Relaxed structures: Ga4As3Bi

In Ga4As3Bi, every Ga atom was replaced by Al, In or Tl. Each began in the structure of Ga4As3Bi, and the atoms and the lattice relaxed within its symmetry.

Ga4As3Bi (Amm2), relaxed in PBEsol (our DFT code):
{"group": "Amm2", "cell": {"a": 4.112, "b": 8.252, "c": 11.69}, "sites": [["As", "2b", 0.5, 0, 0.6406], ["As", "4d", 0, 0.2493, 0.3896], ["Bi", "2b", 0.5, 0, 0.1402], ["Ga", "2a", 0, 0, 0.0002], ["Ga", "2a", 0, 0, 0.5164], ["Ga", "4e", 0.5, 0.237, 0.7706]]}

Ga4As3Bi (Amm2), relaxed in AM05 (VASP):
{"group": "Amm2", "cell": {"a": 4.123, "b": 8.27, "c": 11.715}, "sites": [["As", "2b", 0.5, 0, 0.6406], ["As", "4d", 0, 0.2495, 0.3895], ["Bi", "2b", 0.5, 0, 0.1402], ["Ga", "2a", 0, 0, 0.0003], ["Ga", "2a", 0, 0, 0.5164], ["Ga", "4e", 0.5, 0.237, 0.7707]]}

Ga4As3Bi (Amm2), relaxed in PBE0 (our DFT code):
{"group": "Amm2", "cell": {"a": 4.119, "b": 8.275, "c": 11.753}, "sites": [["As", "2b", 0.5, 0, 0.6409], ["As", "4d", 0, 0.2497, 0.3896], ["Bi", "2b", 0.5, 0, 0.1402], ["Ga", "2a", 0, 0, 0.0003], ["Ga", "2a", 0, 0, 0.5165], ["Ga", "4e", 0.5, 0.2373, 0.7704]]}

Ga4As3Bi (Amm2), relaxed in vdW-DF-cx (SIESTA):
{"group": "Amm2", "cell": {"a": 4.17, "b": 8.363, "c": 11.844}, "sites": [["As", "2b", 0.5, 0, 0.6407], ["As", "4d", 0, 0.2492, 0.3896], ["Bi", "2b", 0.5, 0, 0.14], ["Ga", "2a", 0, 0, 0.0006], ["Ga", "2a", 0, 0, 0.5165], ["Ga", "4e", 0.5, 0.2377, 0.7704]]}

Al4As3Bi (Amm2), relaxed in AM05 (VASP):
{"group": "Amm2", "cell": {"a": 4.137, "b": 8.29, "c": 11.724}, "sites": [["Al", "2a", 0, 0, 0.5164], ["Al", "2a", 0, 0, 0.9998], ["Al", "4e", 0.5, 0.2363, 0.7711], ["As", "2b", 0.5, 0, 0.64], ["As", "4d", 0, 0.248, 0.3895], ["Bi", "2b", 0.5, 0, 0.1405]]}

Al4As3Bi (Amm2), relaxed in r2SCAN (our DFT code):
{"group": "Amm2", "cell": {"a": 4.129, "b": 8.274, "c": 11.703}, "sites": [["Al", "2a", 0, 0, 0.0005], ["Al", "2a", 0, 0, 0.5162], ["Al", "4e", 0.5, 0.2367, 0.7708], ["As", "2b", 0.5, 0, 0.64], ["As", "4d", 0, 0.2485, 0.3895], ["Bi", "2b", 0.5, 0, 0.1405]]}

Al4As3Bi (Amm2), relaxed in vdW-DF-cx (SIESTA):
{"group": "Amm2", "cell": {"a": 4.164, "b": 8.343, "c": 11.802}, "sites": [["Al", "2a", 0, 0, 0.0006], ["Al", "2a", 0, 0, 0.5163], ["Al", "4e", 0.5, 0.2369, 0.7707], ["As", "2b", 0.5, 0, 0.64], ["As", "4d", 0, 0.2482, 0.3895], ["Bi", "2b", 0.5, 0, 0.1404]]}

In4As3Bi (Amm2), relaxed in AM05 (VASP):
{"group": "Amm2", "cell": {"a": 4.422, "b": 8.87, "c": 12.56}, "sites": [["As", "2b", 0.5, 0, 0.6399], ["As", "4d", 0, 0.2483, 0.3896], ["Bi", "2b", 0.5, 0, 0.1407], ["In", "2a", 0, 0, 0.0011], ["In", "2a", 0, 0, 0.5162], ["In", "4e", 0.5, 0.2374, 0.7703]]}

In4As3Bi (Amm2), relaxed in PBE0 (our DFT code):
{"group": "Amm2", "cell": {"a": 4.41, "b": 8.864, "c": 12.583}, "sites": [["As", "2b", 0.5, 0, 0.6403], ["As", "4d", 0, 0.2484, 0.3897], ["Bi", "2b", 0.5, 0, 0.1406], ["In", "2a", 0, 0, 0.0009], ["In", "2a", 0, 0, 0.5163], ["In", "4e", 0.5, 0.2378, 0.7702]]}

In4As3Bi (Amm2), relaxed in vdW-DF-cx (SIESTA):
{"group": "Amm2", "cell": {"a": 4.451, "b": 8.928, "c": 12.647}, "sites": [["As", "2b", 0.5, 0, 0.6399], ["As", "4d", 0, 0.2479, 0.3897], ["Bi", "2b", 0.5, 0, 0.1406], ["In", "2a", 0, 0, 0.0014], ["In", "2a", 0, 0, 0.5163], ["In", "4e", 0.5, 0.2381, 0.7701]]}

Tl4As3Bi (Amm2), relaxed in AM05 (VASP):
{"group": "Amm2", "cell": {"a": 4.489, "b": 9.094, "c": 12.982}, "sites": [["As", "2b", 0.5, 0, 0.6409], ["As", "4d", 0, 0.2474, 0.3899], ["Bi", "2b", 0.5, 0, 0.1415], ["Tl", "2a", 0, 0, 0.5173], ["Tl", "2a", 0, 0, 0.9983], ["Tl", "4e", 0.5, 0.2366, 0.77]]}

Tl4As3Bi (Amm2), relaxed in r2SCAN (our DFT code):
{"group": "Amm2", "cell": {"a": 4.508, "b": 9.105, "c": 12.98}, "sites": [["As", "2b", 0.5, 0, 0.6407], ["As", "4d", 0, 0.2475, 0.3898], ["Bi", "2b", 0.5, 0, 0.1412], ["Tl", "2a", 0, 0, 0.5172], ["Tl", "2a", 0, 0, 0.999], ["Tl", "4e", 0.5, 0.237, 0.77]]}

Tl4As3Bi (Amm2), relaxed in vdW-DF-cx (SIESTA):
{"group": "Amm2", "cell": {"a": 4.52, "b": 9.167, "c": 13.102}, "sites": [["As", "2b", 0.5, 0, 0.6411], ["As", "4d", 0, 0.2462, 0.3902], ["Bi", "2b", 0.5, 0, 0.1412], ["Tl", "2a", 0, 0, 0.5176], ["Tl", "2a", 0, 0, 0.998], ["Tl", "4e", 0.5, 0.2374, 0.7697]]}

Al4As3Bi (Amm2), held on the lattice of Ga4As3Bi, relaxed in PBEsol (our DFT code):
{"group": "Amm2", "cell": {"a": 4.111, "b": 8.264, "c": 11.68}, "sites": [["Al", "2a", 0, 0, 0.5163], ["Al", "2a", 0, 0, 0.9999], ["Al", "4e", 0.5, 0.2365, 0.7708], ["As", "2b", 0.5, 0, 0.64], ["As", "4d", 0, 0.2479, 0.3896], ["Bi", "2b", 0.5, 0, 0.1407]]}

Al4As3Bi (Amm2), held on the lattice of Ga4As3Bi, relaxed in AM05 (VASP):
{"group": "Amm2", "cell": {"a": 4.121, "b": 8.282, "c": 11.705}, "sites": [["Al", "2a", 0, 0, 0.5164], ["Al", "2a", 0, 0, 0.9996], ["Al", "4e", 0.5, 0.2362, 0.771], ["As", "2b", 0.5, 0, 0.64], ["As", "4d", 0, 0.2479, 0.3896], ["Bi", "2b", 0.5, 0, 0.1407]]}

Al4As3Bi (Amm2), held on the lattice of Ga4As3Bi, relaxed in r2SCAN (our DFT code):
{"group": "Amm2", "cell": {"a": 4.125, "b": 8.271, "c": 11.7}, "sites": [["Al", "2a", 0, 0, 0.0004], ["Al", "2a", 0, 0, 0.5162], ["Al", "4e", 0.5, 0.2367, 0.7708], ["As", "2b", 0.5, 0, 0.64], ["As", "4d", 0, 0.2485, 0.3895], ["Bi", "2b", 0.5, 0, 0.1406]]}

Al4As3Bi (Amm2), held on the lattice of Ga4As3Bi, relaxed in vdW-DF-cx (SIESTA):
{"group": "Amm2", "cell": {"a": 4.171, "b": 8.371, "c": 11.831}, "sites": [["Al", "2a", 0, 0, 0.0006], ["Al", "2a", 0, 0, 0.5162], ["Al", "4e", 0.5, 0.237, 0.7707], ["As", "2b", 0.5, 0, 0.6401], ["As", "4d", 0, 0.2484, 0.3896], ["Bi", "2b", 0.5, 0, 0.1405]]}
